Relaxed structures: La3Y2ScO9

In La3Y2ScO9, every Sc atom was replaced by Al, Ga or Lu. Each began in the structure of La3Y2ScO9, and the atoms and the lattice relaxed within its symmetry.

La3Y2ScO9 (P3m1), unstable to distortion according to a learned potential, relaxed in PBEsol (VASP):
{"group": "P3m1", "cell": {"a": 3.752, "c": 17.492}, "sites": [["La", "1a", 0, 0, 0.5776], ["La", "1c", "2/3", "1/3", 0.0751], ["La", "1c", "2/3", "1/3", 0.756], ["O", "1a", 0, 0, 0.1204], ["O", "1a", 0, 0, 0.4417], ["O", "1a", 0, 0, 0.8014], ["O", "1b", "1/3", "2/3", 0.3322], ["O", "1b", "1/3", "2/3", 0.6731], ["O", "1b", "1/3", "2/3", 0.9951], ["O", "1c", "2/3", "1/3", 0.2206], ["O", "1c", "2/3", "1/3", 0.5394], ["O", "1c", "2/3", "1/3", 0.8966], ["Sc", "1a", 0, 0, 0.9173], ["Y", "1a", 0, 0, 0.2479], ["Y", "1c", "2/3", "1/3", 0.4056]]}

La3Y2ScO9 (P3m1), unstable to distortion according to a learned potential, relaxed in r2SCAN (VASP):
{"group": "P3m1", "cell": {"a": 3.771, "c": 17.728}, "sites": [["La", "1a", 0, 0, 0.5774], ["La", "1c", "2/3", "1/3", 0.0754], ["La", "1c", "2/3", "1/3", 0.7561], ["O", "1a", 0, 0, 0.1206], ["O", "1a", 0, 0, 0.4418], ["O", "1a", 0, 0, 0.8015], ["O", "1b", "1/3", "2/3", 0.3323], ["O", "1b", "1/3", "2/3", 0.6729], ["O", "1b", "1/3", "2/3", 0.9949], ["O", "1c", "2/3", "1/3", 0.2209], ["O", "1c", "2/3", "1/3", 0.5395], ["O", "1c", "2/3", "1/3", 0.8961], ["Sc", "1a", 0, 0, 0.917], ["Y", "1a", 0, 0, 0.2478], ["Y", "1c", "2/3", "1/3", 0.4058]]}

La3Y2AlO9 (P3m1), unstable to distortion according to a learned potential, relaxed in PBEsol (VASP):
{"group": "P3m1", "cell": {"a": 3.73, "c": 17.35}, "sites": [["Al", "1a", 0, 0, 0.9149], ["La", "1a", 0, 0, 0.5789], ["La", "1c", "2/3", "1/3", 0.0674], ["La", "1c", "2/3", "1/3", 0.7601], ["O", "1a", 0, 0, 0.1156], ["O", "1a", 0, 0, 0.4429], ["O", "1a", 0, 0, 0.8098], ["O", "1b", "1/3", "2/3", 0.3318], ["O", "1b", "1/3", "2/3", 0.6786], ["O", "1b", "1/3", "2/3", 0.99], ["O", "1c", "2/3", "1/3", 0.218], ["O", "1c", "2/3", "1/3", 0.5413], ["O", "1c", "2/3", "1/3", 0.9027], ["Y", "1a", 0, 0, 0.2437], ["Y", "1c", "2/3", "1/3", 0.4041]]}

La3Y2AlO9 (P3m1), unstable to distortion according to a learned potential, relaxed in r2SCAN (VASP):
{"group": "P3m1", "cell": {"a": 3.746, "c": 17.579}, "sites": [["Al", "1a", 0, 0, 0.9136], ["La", "1a", 0, 0, 0.5788], ["La", "1c", "2/3", "1/3", 0.067], ["La", "1c", "2/3", "1/3", 0.7605], ["O", "1a", 0, 0, 0.1157], ["O", "1a", 0, 0, 0.4433], ["O", "1a", 0, 0, 0.8107], ["O", "1b", "1/3", "2/3", 0.3321], ["O", "1b", "1/3", "2/3", 0.6793], ["O", "1b", "1/3", "2/3", 0.9894], ["O", "1c", "2/3", "1/3", 0.2183], ["O", "1c", "2/3", "1/3", 0.5419], ["O", "1c", "2/3", "1/3", 0.902], ["Y", "1a", 0, 0, 0.2433], ["Y", "1c", "2/3", "1/3", 0.404]]}

La3Y2GaO9 (P3m1), unstable to distortion according to a learned potential, relaxed in PBEsol (VASP):
{"group": "P3m1", "cell": {"a": 3.748, "c": 17.355}, "sites": [["Ga", "1a", 0, 0, 0.9174], ["La", "1a", 0, 0, 0.5774], ["La", "1c", "2/3", "1/3", 0.0691], ["La", "1c", "2/3", "1/3", 0.7578], ["O", "1a", 0, 0, 0.1169], ["O", "1a", 0, 0, 0.4419], ["O", "1a", 0, 0, 0.8059], ["O", "1b", "1/3", "2/3", 0.3319], ["O", "1b", "1/3", "2/3", 0.6765], ["O", "1b", "1/3", "2/3", 0.9942], ["O", "1c", "2/3", "1/3", 0.2192], ["O", "1c", "2/3", "1/3", 0.5403], ["O", "1c", "2/3", "1/3", 0.9031], ["Y", "1a", 0, 0, 0.2445], ["Y", "1c", "2/3", "1/3", 0.4037]]}

La3Y2GaO9 (P3m1), unstable to distortion according to a learned potential, relaxed in r2SCAN (VASP):
{"group": "P3m1", "cell": {"a": 3.764, "c": 17.59}, "sites": [["Ga", "1a", 0, 0, 0.9161], ["La", "1a", 0, 0, 0.5774], ["La", "1c", "2/3", "1/3", 0.0689], ["La", "1c", "2/3", "1/3", 0.7581], ["O", "1a", 0, 0, 0.117], ["O", "1a", 0, 0, 0.4425], ["O", "1a", 0, 0, 0.8064], ["O", "1b", "1/3", "2/3", 0.3323], ["O", "1b", "1/3", "2/3", 0.6771], ["O", "1b", "1/3", "2/3", 0.9933], ["O", "1c", "2/3", "1/3", 0.2195], ["O", "1c", "2/3", "1/3", 0.541], ["O", "1c", "2/3", "1/3", 0.9023], ["Y", "1a", 0, 0, 0.2442], ["Y", "1c", "2/3", "1/3", 0.4039]]}

La3Y2LuO9 (P3m1), relaxed in HSE06 (VASP):
{"group": "P3m1", "cell": {"a": 3.782, "c": 17.884}, "sites": [["La", "1a", 0, 0, 0.5755], ["La", "1c", "2/3", "1/3", 0.0829], ["La", "1c", "2/3", "1/3", 0.7522], ["Lu", "1a", 0, 0, 0.9186], ["O", "1a", 0, 0, 0.1252], ["O", "1a", 0, 0, 0.4403], ["O", "1a", 0, 0, 0.7947], ["O", "1b", "1/3", "2/3", 0.3324], ["O", "1b", "1/3", "2/3", 0.6673], ["O", "1b", "1/3", "2/3", 0.9999], ["O", "1c", "2/3", "1/3", 0.2233], ["O", "1c", "2/3", "1/3", 0.5372], ["O", "1c", "2/3", "1/3", 0.8917], ["Y", "1a", 0, 0, 0.2515], ["Y", "1c", "2/3", "1/3", 0.4072]]}

La3Y2LuO9 (P3m1), relaxed in PBEsol (VASP):
{"group": "P3m1", "cell": {"a": 3.77, "c": 17.645}, "sites": [["La", "1a", 0, 0, 0.5762], ["La", "1c", "2/3", "1/3", 0.0815], ["La", "1c", "2/3", "1/3", 0.752], ["Lu", "1a", 0, 0, 0.9188], ["O", "1a", 0, 0, 0.1246], ["O", "1a", 0, 0, 0.4405], ["O", "1a", 0, 0, 0.7951], ["O", "1b", "1/3", "2/3", 0.3325], ["O", "1b", "1/3", "2/3", 0.6679], ["O", "1b", "1/3", "2/3", 0.9995], ["O", "1c", "2/3", "1/3", 0.2232], ["O", "1c", "2/3", "1/3", 0.5375], ["O", "1c", "2/3", "1/3", 0.8925], ["Y", "1a", 0, 0, 0.2515], ["Y", "1c", "2/3", "1/3", 0.4067]]}

La3Y2LuO9 (P3m1), relaxed in r2SCAN (VASP):
{"group": "P3m1", "cell": {"a": 3.791, "c": 17.867}, "sites": [["La", "1a", 0, 0, 0.576], ["La", "1c", "2/3", "1/3", 0.0817], ["La", "1c", "2/3", "1/3", 0.7524], ["Lu", "1a", 0, 0, 0.9187], ["O", "1a", 0, 0, 0.1246], ["O", "1a", 0, 0, 0.4404], ["O", "1a", 0, 0, 0.7954], ["O", "1b", "1/3", "2/3", 0.3324], ["O", "1b", "1/3", "2/3", 0.6679], ["O", "1b", "1/3", "2/3", 0.999], ["O", "1c", "2/3", "1/3", 0.2232], ["O", "1c", "2/3", "1/3", 0.5375], ["O", "1c", "2/3", "1/3", 0.8924], ["Y", "1a", 0, 0, 0.2513], ["Y", "1c", "2/3", "1/3", 0.4069]]}

La3Y2AlO9 (P3m1), held on the lattice of La3Y2ScO9, relaxed in HSE06 (VASP):
{"group": "P3m1", "cell": {"a": 3.76, "c": 17.737}, "sites": [["Al", "1a", 0, 0, 0.9127], ["La", "1a", 0, 0, 0.5775], ["La", "1c", "2/3", "1/3", 0.0667], ["La", "1c", "2/3", "1/3", 0.7609], ["O", "1a", 0, 0, 0.1155], ["O", "1a", 0, 0, 0.4434], ["O", "1a", 0, 0, 0.8109], ["O", "1b", "1/3", "2/3", 0.3327], ["O", "1b", "1/3", "2/3", 0.6807], ["O", "1b", "1/3", "2/3", 0.9907], ["O", "1c", "2/3", "1/3", 0.2185], ["O", "1c", "2/3", "1/3", 0.5425], ["O", "1c", "2/3", "1/3", 0.9019], ["Y", "1a", 0, 0, 0.2417], ["Y", "1c", "2/3", "1/3", 0.4037]]}

La3Y2AlO9 (P3m1), held on the lattice of La3Y2ScO9, relaxed in PBEsol (VASP):
{"group": "P3m1", "cell": {"a": 3.752, "c": 17.492}, "sites": [["Al", "1a", 0, 0, 0.9142], ["La", "1a", 0, 0, 0.5783], ["La", "1c", "2/3", "1/3", 0.0672], ["La", "1c", "2/3", "1/3", 0.7602], ["O", "1a", 0, 0, 0.1155], ["O", "1a", 0, 0, 0.4432], ["O", "1a", 0, 0, 0.8098], ["O", "1b", "1/3", "2/3", 0.3323], ["O", "1b", "1/3", "2/3", 0.6793], ["O", "1b", "1/3", "2/3", 0.9907], ["O", "1c", "2/3", "1/3", 0.2181], ["O", "1c", "2/3", "1/3", "13/24"], ["O", "1c", "2/3", "1/3", 0.9024], ["Y", "1a", 0, 0, 0.2429], ["Y", "1c", "2/3", "1/3", 0.4042]]}

La3Y2AlO9 (P3m1), held on the lattice of La3Y2ScO9, relaxed in r2SCAN (VASP):
{"group": "P3m1", "cell": {"a": 3.772, "c": 17.727}, "sites": [["Al", "1a", 0, 0, 0.9127], ["La", "1a", 0, 0, 0.5781], ["La", "1c", "2/3", "1/3", 0.0668], ["La", "1c", "2/3", "1/3", 0.7605], ["O", "1a", 0, 0, 0.1155], ["O", "1a", 0, 0, 0.4436], ["O", "1a", 0, 0, 0.8106], ["O", "1b", "1/3", "2/3", 0.3327], ["O", "1b", "1/3", "2/3", 0.6801], ["O", "1b", "1/3", "2/3", 0.9902], ["O", "1c", "2/3", "1/3", 0.2186], ["O", "1c", "2/3", "1/3", 0.5424], ["O", "1c", "2/3", "1/3", 0.9016], ["Y", "1a", 0, 0, 0.2424], ["Y", "1c", "2/3", "1/3", 0.4041]]}
